Relaxed structures: Ta2O5

The outermost plane of O on both faces of a (010) film of Ta2O5 was replaced by S or Se. The film has 14 atoms in its cell. They relaxed, at the in-plane lattice that an earlier step gave it.

A (010) film of Ta2O5, about 13 Å thick, relaxed in PBE (VASP):
14
Lattice="3.8711 0 0 0 3.891 0 0 0 24.4393" pbc="T T F"
O 0.968 0 6.686
O 2.903 1.945 6.665
Ta 2.903 0 7.039
O 2.903 0 8.932
Ta 2.903 0 10.847
O 2.903 1.945 10.872
O 0.968 0 11.377
O 2.903 0 13.062
Ta 0.968 0 13.592
O 0.968 1.945 13.567
O 0.968 0 15.507
Ta 0.968 0 17.4
O 2.903 0 17.754
O 0.968 1.945 17.774

A (010) film of Ta2O5, about 13 Å thick, with S for the outermost O, relaxed in PBE (VASP):
14
Lattice="3.8711 0 0 0 3.891 0 0 0 24.1078" pbc="T T F"
S 0.968 0 5.546
S 2.903 1.945 5.495
Ta 2.903 0 6.839
O 2.903 0 8.744
Ta 2.903 0 10.688
O 2.903 1.945 10.659
O 0.968 0 11.227
O 2.903 0 12.881
Ta 0.968 0 13.42
O 0.968 1.945 13.449
O 0.968 0 15.364
Ta 0.968 0 17.269
S 2.903 0 18.562
S 0.968 1.945 18.612

A (010) film of Ta2O5, about 13 Å thick, with Se for the outermost O, relaxed in PBE (VASP):
14
Lattice="3.8711 0 0 0 3.891 0 0 0 24.1078" pbc="T T F"
Se 0.968 0 5.141
Se 2.903 1.945 5.149
Ta 2.903 0 6.845
O 2.903 0 8.759
Ta 2.903 0 10.684
O 2.903 1.945 10.692
O 0.968 0 11.205
O 2.903 0 12.903
Ta 0.968 0 13.424
O 0.968 1.945 13.416
O 0.968 0 15.349
Ta 0.968 0 17.263
Se 2.903 0 18.967
Se 0.968 1.945 18.958
